Relaxed structures: NaGaSe2

In NaGaSe2, every Na atom was replaced by Li, K or Ag. Each began in the structure of NaGaSe2, and the atoms and the lattice relaxed within its symmetry.

NaGaSe2 (I-42d), relaxed in PBE (CP2K):
{"group": "I-42d", "cell": {"a": 6.702, "c": 9.941}, "sites": [["Ga", "4b", 0, 0, 0.5], ["Na", "4a", 0, 0, 0], ["Se", "8d", 0.1919, 0.25, 0.625]]}

LiGaSe2 (I-42d), relaxed in PBE (CP2K):
{"group": "I-42d", "cell": {"a": 5.919, "c": 11.054}, "sites": [["Ga", "4b", 0, 0, 0.5], ["Li", "4a", 0, 0, 0], ["Se", "8d", 0.2346, 0.25, 0.625]]}

KGaSe2 (I-42d), relaxed in PBE (CP2K):
{"group": "I-42d", "cell": {"a": 7.355, "c": 9.02}, "sites": [["Ga", "4a", 0, 0, 0], ["K", "4b", 0, 0, 0.5], ["Se", "8d", 0.1601, 0.75, 0.125]]}

AgGaSe2 (I-42d), held on the lattice of NaGaSe2, relaxed in PBEsol (VASP):
{"group": "I-42d", "cell": {"a": 6.66, "c": 9.42}, "sites": [["Ag", "4a", 0, 0, 0], ["Ga", "4b", 0, 0, 0.5], ["Se", "8d", 0.2141, 0.25, 0.625]]}

AgGaSe2 (I-42d), held on the lattice of NaGaSe2, relaxed in PBE (CP2K):
{"group": "I-42d", "cell": {"a": 6.702, "c": 9.941}, "sites": [["Ag", "4a", 0, 0, 0], ["Ga", "4b", 0, 0, 0.5], ["Se", "8d", 0.2114, 0.25, 0.625]]}
